Relaxed structures: Ag2AlTeSe4

In Ag2AlTeSe4, one Al atom in 4 was replaced by Si or Ge. All runs used one cell of 32 atoms, in which the atoms and the lattice relaxed.

Ag2AlTeSe4 (P1), relaxed in r2SCAN:
32
Lattice="-6.9822 6.3658 0.0111 -8.1835 -2.6181 5.7643 8.3552 3.785 5.7791" pbc="T T T"
Te -2.665 2.926 0.67
Se -4.597 1.637 1.797
Se 1.283 1.646 1.798
Se -8.488 5.535 2.049
Se -2.608 5.544 2.05
Al -3.179 0.325 3.275
Al -4.281 6.7 3.287
Ag -7.584 3.637 3.465
Ag -1.703 3.647 3.466
Se -11.298 4.915 4.502
Se -5.418 4.924 4.503
Se 0.463 4.934 4.504
Se -7.982 1.609 4.946
Se -2.102 1.618 4.947
Se -3.204 7.993 4.959
Ag -15.137 3.756 5.78
Ag -9.257 3.766 5.781
Ag -3.376 3.775 5.782
Ag 2.504 3.784 5.783
Te -4.968 0.317 6.436
Te -6.07 6.692 6.448
Te -0.19 6.702 6.449
Se -8.002 5.403 7.574
Se -2.122 5.413 7.575
Se -4.911 2.935 7.815
Se 0.969 2.944 7.816
Al -6.584 4.091 9.052
Al -0.704 4.1 9.053
Ag -4.007 1.038 9.231
Ag -5.109 7.413 9.243
Se -1.841 2.325 10.269
Se -5.507 5.384 10.724

Ag2AlTeSe4 (P1), relaxed in PBEsol:
32
Lattice="-6.6736 6.1269 -0.0069 -7.9079 -2.6304 5.6759 8.1391 3.7946 5.7795" pbc="T T T"
Te -2.521 2.895 0.666
Se -4.538 1.646 1.788
Se 1.142 1.721 1.815
Se -8.042 5.339 2.013
Se -2.361 5.413 2.04
Al -3.141 0.278 3.224
Al -4.134 6.479 3.245
Ag -7.205 3.355 3.345
Ag -1.525 3.43 3.373
Se -10.864 4.596 4.432
Se -5.184 4.67 4.46
Se 0.497 4.745 4.487
Se -7.695 1.42 4.916
Se -2.015 1.494 4.944
Se -3.009 7.696 4.964
Ag -7.784 -2.552 5.673
Ag -8.777 3.649 5.694
Ag -3.097 3.724 5.722
Ag 2.583 3.798 5.749
Te -4.749 0.339 6.369
Te -5.743 6.541 6.39
Te -0.063 6.615 6.417
Se -7.759 5.292 7.512
Se -2.079 5.366 7.54
Se -4.589 2.857 7.744
Se 1.091 2.932 7.772
Al -6.362 3.923 8.949
Al -0.682 3.998 8.976
Ag -3.753 0.874 9.076
Ag -4.746 7.075 9.097
Se -1.731 2.189 10.191
Se -5.236 5.14 10.668

Ag2AlTeSe4 (P1), relaxed in HSE06:
32
Lattice="-6.7761 6.3708 0.0731 -8.0613 -2.6949 5.8297 8.2423 3.9907 5.9046" pbc="T T T"
Ag -6.734 6.341 0.184
Te -2.6 2.902 0.648
Se -4.492 1.64 1.812
Se 1.278 1.718 1.813
Se -8.356 5.442 2.1
Se -2.586 5.521 2.1
Al -3.068 0.363 3.328
Al -4.074 6.812 3.402
Ag -7.369 3.646 3.58
Ag -1.599 3.724 3.581
Se -11.025 4.983 4.65
Se -5.255 5.062 4.65
Se 0.515 5.14 4.65
Se -7.796 1.589 5.005
Se -2.026 1.667 5.005
Se -3.032 8.117 5.079
Ag -9.025 3.725 6.014
Ag -3.255 3.803 6.014
Ag 2.515 3.882 6.015
Te -4.891 0.286 6.478
Te -5.897 6.735 6.551
Te -0.127 6.814 6.552
Se -7.79 5.473 7.716
Se -2.02 5.552 7.716
Se -4.877 2.905 7.931
Se 0.892 2.983 7.931
Al -6.365 4.196 9.232
Al -0.595 4.275 9.232
Ag -3.891 1.108 9.411
Ag -4.897 7.558 9.484
Se -1.777 2.524 10.481
Se -5.323 5.501 10.909

Si substituting for Al in Ag2AlTeSe4 (P1), 1 in 4, relaxed in r2SCAN:
32
Lattice="-7.653 6.6074 0.0065 -8.6709 -2.3867 5.6116 8.6956 3.4048 5.3816" pbc="T T T"
Te -2.947 3.007 0.56
Se -4.833 1.622 1.63
Se 1.576 1.395 1.683
Se -2.928 5.822 2.088
Se -9.194 5.88 2.069
Al -3.382 0.359 3.1
Si -4.705 6.79 3.111
Ag -2.155 3.71 3.33
Ag -8.262 3.887 3.356
Se 0.265 4.768 4.114
Se -5.912 5.101 4.149
Se -12.21 5.193 4.287
Se -3.852 8.083 4.784
Se -2.528 1.697 4.878
Se -8.62 1.916 4.942
Ag 2.252 3.572 5.301
Ag 0.866 9.915 5.301
Ag -4.014 3.82 5.411
Ag -10.235 3.914 5.378
Te -0.473 6.611 5.961
Te -5.24 0.46 6.116
Te -6.785 6.927 6.146
Se -2.348 5.268 7.122
Se -8.649 5.491 7.175
Se 0.933 2.883 7.544
Se -5.306 3.154 7.602
Al -0.899 4.018 8.595
Al -7.196 4.187 8.616
Ag -4.429 1.126 8.888
Ag -5.86 7.492 8.896
Se -2.087 2.235 9.771
Se -6.271 5.48 10.403

Si substituting for Al in Ag2AlTeSe4 (P1), 1 in 4, relaxed in PBEsol:
32
Lattice="-7.4199 6.3623 0.0198 -8.4752 -2.3662 5.5247 8.5173 3.3897 5.332" pbc="T T T"
Ag -0.021 0.014 0.028
Te -2.823 2.968 0.524
Se -4.807 1.642 1.6
Se 1.433 1.508 1.698
Se -2.804 5.637 2.016
Se -8.861 5.645 2.091
Al -3.383 0.311 3.018
Si -4.632 6.547 3.046
Ag -2.06 3.521 3.232
Ag -7.971 3.558 3.264
Se 0.258 4.563 4.066
Se -5.765 4.825 4.104
Se -11.898 4.889 4.247
Se -2.46 1.581 4.84
Se -3.715 7.756 4.764
Se -8.431 1.711 4.953
Ag 2.303 3.542 5.234
Ag -3.781 3.784 5.386
Ag -9.814 3.863 5.35
Te -0.373 6.522 5.905
Te -5.066 0.531 6.017
Te -6.54 6.76 6.073
Se -2.353 5.246 7.08
Se -8.51 5.407 7.122
Se 1.018 2.886 7.463
Se -5.073 3.083 7.535
Al -0.921 3.904 8.476
Al -7.068 4.02 8.484
Ag -4.241 0.987 8.724
Ag -5.65 7.183 8.758
Se -2.003 2.066 9.653
Se -6.085 5.233 10.309

Si substituting for Al in Ag2AlTeSe4 (P1), 1 in 4, relaxed in HSE06:
32
Lattice="-7.6342 6.6399 -0.1857 -8.5291 -2.4221 5.5682 8.8564 3.4756 5.8169" pbc="T T T"
Te -2.937 3.021 0.593
Se -4.784 1.621 1.652
Se -9.141 5.914 1.815
Se 1.746 1.293 1.884
Se -2.677 5.946 2.163
Al -3.253 0.432 3.099
Ag -8.182 4.034 3.232
Si -4.473 6.874 3.169
Ag -1.957 3.855 3.444
Se -12.122 5.335 4.149
Se -5.794 5.241 4.196
Se 0.498 4.875 4.37
Se -8.51 1.995 4.732
Se -2.351 1.755 4.848
Se -3.645 8.213 4.808
Ag -10.42 3.663 5.098
Ag 0.681 9.786 5.228
Ag -4.169 3.549 5.262
Ag 2.421 3.63 5.702
Te -0.286 6.593 6.205
Te -5.064 0.381 6.295
Te -6.501 6.923 6.292
Se -2.093 5.18 7.287
Se -8.311 5.468 7.294
Se -4.932 3.268 7.776
Se 1.074 2.817 7.858
Al -6.823 4.272 8.786
Al -0.654 4.122 8.89
Ag -4.225 1.202 9.064
Ag -5.544 7.661 9.155
Se -1.928 2.404 10.107
Se -5.99 5.614 10.586

Ge substituting for Al in Ag2AlTeSe4 (P1), 1 in 4, relaxed in r2SCAN:
32
Lattice="-7.6651 6.6498 0.0071 -8.6739 -2.3939 5.6299 8.6839 3.4032 5.3748" pbc="T T T"
Te -2.949 3.025 0.559
Se 1.521 1.453 1.603
Se -4.818 1.635 1.652
Se -2.873 5.822 2.077
Se -9.18 5.937 2.076
Al -3.356 0.37 3.113
Ge -4.753 6.815 3.103
Ag -2.134 3.714 3.332
Ag -8.286 3.923 3.364
Se 0.267 4.805 4.13
Se -5.957 5.055 4.236
Se -12.215 5.248 4.29
Se -3.864 8.175 4.83
Se -2.486 1.706 4.882
Se -8.645 1.941 4.942
Ag 0.805 9.934 5.241
Ag 2.223 3.58 5.324
Ag -4.004 3.791 5.421
Ag -10.271 3.921 5.37
Te -0.487 6.636 5.978
Te -5.258 0.46 6.123
Te -6.809 6.937 6.156
Se -2.369 5.286 7.12
Se -8.665 5.504 7.194
Se 0.907 2.883 7.547
Se -5.33 3.162 7.614
Al -0.924 4.025 8.589
Al -7.201 4.216 8.64
Ag -4.487 1.142 8.92
Ag -5.879 7.535 8.895
Se -2.12 2.244 9.76
Se -6.28 5.527 10.414

Ge substituting for Al in Ag2AlTeSe4 (P1), 1 in 4, relaxed in PBEsol:
32
Lattice="-7.4576 6.405 0.023 -8.504 -2.367 5.5332 8.5269 3.3807 5.3094" pbc="T T T"
Te -2.833 2.993 0.52
Se 1.382 1.582 1.596
Se -4.801 1.668 1.633
Se -2.754 5.631 2.024
Se -8.888 5.697 2.086
Al -3.365 0.323 3.027
Ge -4.713 6.567 3.016
Ag -2.028 3.506 3.226
Ag -8.039 3.603 3.274
Se 0.27 4.587 4.065
Se -5.836 4.78 4.181
Se -11.941 4.943 4.246
Se -2.43 1.58 4.847
Se -3.755 7.838 4.796
Se -8.497 1.735 4.945
Ag 2.29 3.561 5.27
Ag -3.791 3.75 5.362
Ag -9.881 3.883 5.36
Te -0.397 6.541 5.891
Te -5.095 0.541 6.003
Te -6.582 6.778 6.069
Se -2.381 5.255 7.045
Se -8.546 5.422 7.125
Se 0.991 2.878 7.462
Se -5.105 3.107 7.527
Al -0.961 3.899 8.443
Al -7.092 4.049 8.487
Ag -4.337 1.007 8.736
Ag -5.683 7.212 8.745
Se -2.06 2.071 9.615
Se -6.131 5.274 10.316
Ag -0.033 1.026 10.818

Ge substituting for Al in Ag2AlTeSe4 (P1), 1 in 4, relaxed in HSE06:
32
Lattice="-7.6249 6.7039 -0.1329 -8.5371 -2.4267 5.6138 8.778 3.4783 5.7276" pbc="T T T"
Te -2.93 3.037 0.591
Se -4.76 1.629 1.664
Se 1.668 1.37 1.78
Se -9.099 5.995 1.904
Se -2.64 5.969 2.153
Al -3.24 0.436 3.122
Ge -4.524 6.922 3.183
Ag -8.19 4.066 3.29
Ag -1.992 3.835 3.392
Se -12.122 5.406 4.202
Se -5.816 5.198 4.306
Se 0.425 4.928 4.366
Se -8.539 2.023 4.784
Se -2.334 1.775 4.857
Se -3.68 8.318 4.887
Ag -10.424 3.727 5.151
Ag 0.645 9.868 5.224
Ag -4.014 3.679 5.422
Ag 2.332 3.636 5.648
Te -0.359 6.651 6.189
Te -5.104 0.408 6.277
Te -6.573 6.944 6.279
Se -2.183 5.251 7.275
Se -8.385 5.489 7.282
Se 0.97 2.834 7.786
Se -5.078 3.209 7.781
Al -0.728 4.14 8.842
Al -6.913 4.307 8.801
Ag -4.283 1.205 9.107
Ag -5.638 7.719 9.111
Se -1.98 2.413 10.072
Se -6.055 5.674 10.563
